Relaxed structures: GeO2

In GeO2, one Ge atom in 8 was replaced by V, Cu or Nb. All runs used one cell of 24 atoms, in which the atoms and the lattice relaxed.

V substituting for Ge in GeO2 (P42/mnm), 1 in 8, spin-polarized, relaxed in r2SCAN:
{"group": "Immm", "cell": {"a": 6.233, "b": 6.249, "c": 11.546}, "sites": [["Ge", "2c", 0, 0, 0.5], ["Ge", "4i", 0, 0, 0.2508], ["Ge", "4j", 0, 0.5, 0.1254], ["Ge", "4j", 0, 0.5, 0.3745], ["O", "4g", 0, 0.3064, 0], ["O", "4h", 0, 0.3064, 0.5], ["O", "8l", 0, 0.3055, 0.2493], ["O", "8m", 0.1942, 0, 0.3759], ["O", "8m", 0.1957, 0, 0.1277], ["V", "2a", 0, 0, 0]]}

V substituting for Ge in GeO2 (P42/mnm), 1 in 8, spin-polarized, relaxed in PBEsol:
{"group": "Immm", "cell": {"a": 6.253, "b": 6.27, "c": 11.593}, "sites": [["Ge", "2c", 0, 0, 0.5], ["Ge", "4i", 0, 0, 0.2506], ["Ge", "4j", 0, 0.5, 0.1251], ["Ge", "4j", 0, 0.5, 0.3746], ["O", "4g", 0, 0.3059, 0], ["O", "4h", 0, 0.3066, 0.5], ["O", "8l", 0, 0.3059, 0.2493], ["O", "8m", 0.194, 0, 0.3758], ["O", "8m", 0.1944, 0, 0.1266], ["V", "2a", 0, 0, 0]]}

V substituting for Ge in GeO2 (P42/mnm), 1 in 8, spin-polarized, relaxed in r2SCAN+D3(BJ):
{"group": "Immm", "cell": {"a": 6.215, "b": 6.232, "c": 11.53}, "sites": [["Ge", "2c", 0, 0, 0.5], ["Ge", "4i", 0, 0, 0.2507], ["Ge", "4j", 0, 0.5, 0.1254], ["Ge", "4j", 0, 0.5, 0.3745], ["O", "4g", 0, 0.3062, 0], ["O", "4h", 0, 0.3062, 0.5], ["O", "8l", 0, 0.3053, 0.2494], ["O", "8m", 0.1945, 0, 0.3759], ["O", "8m", 0.1959, 0, 0.1277], ["V", "2a", 0, 0, 0]]}

Cu substituting for Ge in GeO2 (P42/mnm), 1 in 8, spin-polarized, relaxed in r2SCAN:
{"group": "Immm", "cell": {"a": 6.251, "b": 6.294, "c": 11.441}, "sites": [["Cu", "2a", 0, 0, 0], ["Ge", "2c", 0, 0, 0.5], ["Ge", "4i", 0, 0, 0.25], ["Ge", "4j", 0, 0.5, 0.1251], ["Ge", "4j", 0, 0.5, 0.3761], ["O", "4g", 0, 0.3136, 0], ["O", "4h", 0, 0.3064, 0.5], ["O", "8l", 0, 0.3073, 0.2507], ["O", "8m", 0.1929, 0, 0.3743], ["O", "8m", 0.1932, 0, 0.1262]]}

Cu substituting for Ge in GeO2 (P42/mnm), 1 in 8, spin-polarized, relaxed in PBEsol:
{"group": "Immm", "cell": {"a": 6.268, "b": 6.311, "c": 11.508}, "sites": [["Cu", "2a", 0, 0, 0], ["Ge", "2c", 0, 0, 0.5], ["Ge", "4i", 0, 0, 0.2497], ["Ge", "4j", 0, 0.5, 0.1248], ["Ge", "4j", 0, 0.5, 0.376], ["O", "4g", 0, 0.3127, 0], ["O", "4h", 0, 0.3065, 0.5], ["O", "8l", 0, 0.3074, 0.2506], ["O", "8m", 0.1927, 0, 0.3744], ["O", "8m", 0.1933, 0, 0.1263]]}

Cu substituting for Ge in GeO2 (P42/mnm), 1 in 8, spin-polarized, relaxed in r2SCAN+D3(BJ):
{"group": "Immm", "cell": {"a": 6.232, "b": 6.273, "c": 11.428}, "sites": [["Cu", "2a", 0, 0, 0], ["Ge", "2c", 0, 0, 0.5], ["Ge", "4i", 0, 0, 0.25], ["Ge", "4j", 0, 0.5, 0.125], ["Ge", "4j", 0, 0.5, 0.3761], ["O", "4g", 0, 0.3132, 0], ["O", "4h", 0, 0.3061, 0.5], ["O", "8l", 0, 0.307, 0.2507], ["O", "8m", 0.1931, 0, 0.3743], ["O", "8m", 0.1934, 0, 0.1261]]}

Nb substituting for Ge in GeO2 (P42/mnm), 1 in 8, spin-polarized, relaxed in r2SCAN:
{"group": "Immm", "cell": {"a": 6.258, "b": 6.33, "c": 11.705}, "sites": [["Ge", "2c", 0, 0, 0.5], ["Ge", "4i", 0, 0, 0.2544], ["Ge", "4j", 0, 0.5, 0.1266], ["Ge", "4j", 0, 0.5, 0.3725], ["Nb", "2a", 0, 0, 0], ["O", "4g", 0, 0.3141, 0], ["O", "4h", 0, 0.3088, 0.5], ["O", "8l", 0, 0.3056, 0.2483], ["O", "8m", 0.1936, 0, 0.3774], ["O", "8m", 0.1997, 0, 0.1354]]}

Nb substituting for Ge in GeO2 (P42/mnm), 1 in 8, spin-polarized, relaxed in PBEsol:
{"group": "Immm", "cell": {"a": 6.285, "b": 6.35, "c": 11.759}, "sites": [["Ge", "2c", 0, 0, 0.5], ["Ge", "4i", 0, 0, 0.2544], ["Ge", "4j", 0, 0.5, 0.1264], ["Ge", "4j", 0, 0.5, 0.3729], ["Nb", "2a", 0, 0, 0], ["O", "4g", 0, 0.3133, 0], ["O", "4h", 0, 0.3088, 0.5], ["O", "8l", 0, 0.306, 0.2484], ["O", "8m", 0.1936, 0, 0.3774], ["O", "8m", 0.1981, 0, 0.1335]]}

Nb substituting for Ge in GeO2 (P42/mnm), 1 in 8, spin-polarized, relaxed in r2SCAN+D3(BJ):
{"group": "Immm", "cell": {"a": 6.241, "b": 6.312, "c": 11.689}, "sites": [["Ge", "2c", 0, 0, 0.5], ["Ge", "4i", 0, 0, 0.2544], ["Ge", "4j", 0, 0.5, 0.1266], ["Ge", "4j", 0, 0.5, 0.3726], ["Nb", "2a", 0, 0, 0], ["O", "4g", 0, 0.314, 0], ["O", "4h", 0, 0.3085, 0.5], ["O", "8l", 0, 0.3053, 0.2483], ["O", "8m", 0.1938, 0, 0.3774], ["O", "8m", 0.1999, 0, 0.1354]]}
